Relaxed structures: MgHgZn4Te6

In MgHgZn4Te6, every Hg atom was replaced by Cd or Pb. Each began in the structure of MgHgZn4Te6, and the atoms and the lattice relaxed within its symmetry.

MgHgZn4Te6 (P3m1), relaxed in HSE06 (VASP):
{"group": "P3m1", "cell": {"a": 4.416, "c": 21.867}, "sites": [["Hg", "1b", "1/3", "2/3", 0.6671], ["Mg", "1b", "1/3", "2/3", 0.0035], ["Te", "1b", "1/3", "2/3", 0.1316], ["Te", "1b", "1/3", "2/3", 0.4547], ["Te", "1b", "1/3", "2/3", 0.7957], ["Te", "1c", "2/3", "1/3", 0.2933], ["Te", "1c", "2/3", "1/3", 0.6154], ["Te", "1c", "2/3", "1/3", 0.9564], ["Zn", "1b", "1/3", "2/3", 0.3327], ["Zn", "1c", "2/3", "1/3", 0.1714], ["Zn", "1c", "2/3", "1/3", 0.4936], ["Zn", "1c", "2/3", "1/3", 0.8344]]}

MgHgZn4Te6 (P3m1), relaxed in PBEsol (GPAW):
{"group": "P3m1", "cell": {"a": 4.361, "c": 21.679}, "sites": [["Hg", "1b", "1/3", "2/3", 0.6671], ["Mg", "1b", "1/3", "2/3", 0.0044], ["Te", "1b", "1/3", "2/3", 0.1332], ["Te", "1b", "1/3", "2/3", 0.4544], ["Te", "1b", "1/3", "2/3", 0.7956], ["Te", "1c", "2/3", "1/3", 0.294], ["Te", "1c", "2/3", "1/3", 0.6139], ["Te", "1c", "2/3", "1/3", 0.955], ["Zn", "1b", "1/3", "2/3", 0.333], ["Zn", "1c", "2/3", "1/3", 0.1726], ["Zn", "1c", "2/3", "1/3", 0.4929], ["Zn", "1c", "2/3", "1/3", 0.8338]]}

MgHgZn4Te6 (P3m1), relaxed in LDA (SIESTA):
{"group": "P3m1", "cell": {"a": 4.365, "c": 21.551}, "sites": [["Hg", "1b", "1/3", "2/3", 0.6664], ["Mg", "1b", "1/3", "2/3", 0.0042], ["Te", "1b", "1/3", "2/3", 0.133], ["Te", "1b", "1/3", "2/3", 0.4548], ["Te", "1b", "1/3", "2/3", 0.7953], ["Te", "1c", "2/3", "1/3", 0.294], ["Te", "1c", "2/3", "1/3", 0.6149], ["Te", "1c", "2/3", "1/3", 0.956], ["Zn", "1b", "1/3", "2/3", 0.3326], ["Zn", "1c", "2/3", "1/3", 0.1718], ["Zn", "1c", "2/3", "1/3", 0.4927], ["Zn", "1c", "2/3", "1/3", 0.8343]]}

MgCdZn4Te6 (P3m1), relaxed in LDA (SIESTA):
{"group": "P3m1", "cell": {"a": 4.356, "c": 21.557}, "sites": [["Cd", "1b", "1/3", "2/3", 0.6663], ["Mg", "1b", "1/3", "2/3", 0.0041], ["Te", "1b", "1/3", "2/3", 0.1329], ["Te", "1b", "1/3", "2/3", 0.4551], ["Te", "1b", "1/3", "2/3", 0.7949], ["Te", "1c", "2/3", "1/3", 0.294], ["Te", "1c", "2/3", "1/3", 0.6155], ["Te", "1c", "2/3", "1/3", 0.9554], ["Zn", "1b", "1/3", "2/3", 0.3328], ["Zn", "1c", "2/3", "1/3", 0.1718], ["Zn", "1c", "2/3", "1/3", 0.4937], ["Zn", "1c", "2/3", "1/3", 0.8335]]}

MgPbZn4Te6 (P3m1), unstable to distortion according to a learned potential, relaxed in PBEsol (GPAW):
{"group": "P3m1", "cell": {"a": 4.345, "c": 22.807}, "sites": [["Mg", "1b", "1/3", "2/3", 0.0126], ["Pb", "1b", "1/3", "2/3", 0.6678], ["Te", "1b", "1/3", "2/3", 0.1363], ["Te", "1b", "1/3", "2/3", 0.4425], ["Te", "1b", "1/3", "2/3", 0.8133], ["Te", "1c", "2/3", "1/3", 0.2895], ["Te", "1c", "2/3", "1/3", 0.5939], ["Te", "1c", "2/3", "1/3", 0.9669], ["Zn", "1b", "1/3", "2/3", 0.3258], ["Zn", "1c", "2/3", "1/3", 0.1729], ["Zn", "1c", "2/3", "1/3", 0.4777], ["Zn", "1c", "2/3", "1/3", 0.8508]]}

MgPbZn4Te6 (P3m1), unstable to distortion according to a learned potential, relaxed in r2SCAN (VASP):
{"group": "P3m1", "cell": {"a": 4.385, "c": 23.02}, "sites": [["Mg", "1b", "1/3", "2/3", 0.0122], ["Pb", "1b", "1/3", "2/3", 0.6677], ["Te", "1b", "1/3", "2/3", 0.1354], ["Te", "1b", "1/3", "2/3", 0.4421], ["Te", "1b", "1/3", "2/3", 0.8143], ["Te", "1c", "2/3", "1/3", 0.2889], ["Te", "1c", "2/3", "1/3", 0.5939], ["Te", "1c", "2/3", "1/3", 0.9684], ["Zn", "1b", "1/3", "2/3", 0.3252], ["Zn", "1c", "2/3", "1/3", 0.1722], ["Zn", "1c", "2/3", "1/3", 0.4776], ["Zn", "1c", "2/3", "1/3", 0.8521]]}

MgPbZn4Te6 (P3m1), unstable to distortion according to a learned potential, relaxed in LDA (SIESTA):
{"group": "P3m1", "cell": {"a": 4.348, "c": 22.685}, "sites": [["Mg", "1b", "1/3", "2/3", 0.0123], ["Pb", "1b", "1/3", "2/3", 0.6689], ["Te", "1b", "1/3", "2/3", 0.1358], ["Te", "1b", "1/3", "2/3", 0.4425], ["Te", "1b", "1/3", "2/3", 0.8131], ["Te", "1c", "2/3", "1/3", 0.2892], ["Te", "1c", "2/3", "1/3", 0.5946], ["Te", "1c", "2/3", "1/3", 0.9675], ["Zn", "1b", "1/3", "2/3", 0.3253], ["Zn", "1c", "2/3", "1/3", 0.1719], ["Zn", "1c", "2/3", "1/3", 0.4778], ["Zn", "1c", "2/3", "1/3", 0.851]]}

MgPbZn4Te6 (P3m1), held on the lattice of MgHgZn4Te6, relaxed in HSE06 (VASP):
{"group": "P3m1", "cell": {"a": 4.416, "c": 21.866}, "sites": [["Mg", "1b", "1/3", "2/3", 0.0099], ["Pb", "1b", "1/3", "2/3", 0.669], ["Te", "1b", "1/3", "2/3", 0.1353], ["Te", "1b", "1/3", "2/3", 0.444], ["Te", "1b", "1/3", "2/3", 0.8159], ["Te", "1c", "2/3", "1/3", 0.2896], ["Te", "1c", "2/3", "1/3", 0.5963], ["Te", "1c", "2/3", "1/3", 0.9705], ["Zn", "1b", "1/3", "2/3", 0.3235], ["Zn", "1c", "2/3", "1/3", 0.1692], ["Zn", "1c", "2/3", "1/3", 0.4762], ["Zn", "1c", "2/3", "1/3", 0.8506]]}

MgPbZn4Te6 (P3m1), held on the lattice of MgHgZn4Te6, relaxed in PBEsol (GPAW):
{"group": "P3m1", "cell": {"a": 4.361, "c": 21.679}, "sites": [["Mg", "1b", "1/3", "2/3", 0.0108], ["Pb", "1b", "1/3", "2/3", 0.6691], ["Te", "1b", "1/3", "2/3", 0.1366], ["Te", "1b", "1/3", "2/3", 0.444], ["Te", "1b", "1/3", "2/3", 0.8152], ["Te", "1c", "2/3", "1/3", 0.2903], ["Te", "1c", "2/3", "1/3", 0.5953], ["Te", "1c", "2/3", "1/3", 0.9688], ["Zn", "1b", "1/3", "2/3", 0.3241], ["Zn", "1c", "2/3", "1/3", 0.1703], ["Zn", "1c", "2/3", "1/3", 0.476], ["Zn", "1c", "2/3", "1/3", 0.8495]]}

MgPbZn4Te6 (P3m1), held on the lattice of MgHgZn4Te6, relaxed in r2SCAN (VASP):
{"group": "P3m1", "cell": {"a": 4.399, "c": 21.855}, "sites": [["Mg", "1b", "1/3", "2/3", 0.0104], ["Pb", "1b", "1/3", "2/3", 0.6693], ["Te", "1b", "1/3", "2/3", 0.1356], ["Te", "1b", "1/3", "2/3", 0.4436], ["Te", "1b", "1/3", "2/3", 0.8159], ["Te", "1c", "2/3", "1/3", 0.2895], ["Te", "1c", "2/3", "1/3", 0.5955], ["Te", "1c", "2/3", "1/3", 0.9702], ["Zn", "1b", "1/3", "2/3", 0.3235], ["Zn", "1c", "2/3", "1/3", 0.1696], ["Zn", "1c", "2/3", "1/3", 0.4761], ["Zn", "1c", "2/3", "1/3", 0.8508]]}

MgPbZn4Te6 (P3m1), held on the lattice of MgHgZn4Te6, relaxed in LDA (SIESTA):
{"group": "P3m1", "cell": {"a": 4.365, "c": 21.552}, "sites": [["Mg", "1b", "1/3", "2/3", 0.0105], ["Pb", "1b", "1/3", "2/3", 0.67], ["Te", "1b", "1/3", "2/3", 0.1364], ["Te", "1b", "1/3", "2/3", 0.4439], ["Te", "1b", "1/3", "2/3", 0.8157], ["Te", "1c", "2/3", "1/3", 0.2899], ["Te", "1c", "2/3", "1/3", 0.5958], ["Te", "1c", "2/3", "1/3", 0.9701], ["Zn", "1b", "1/3", "2/3", 0.3231], ["Zn", "1c", "2/3", "1/3", 0.169], ["Zn", "1c", "2/3", "1/3", 0.4755], ["Zn", "1c", "2/3", "1/3", 0.8502]]}
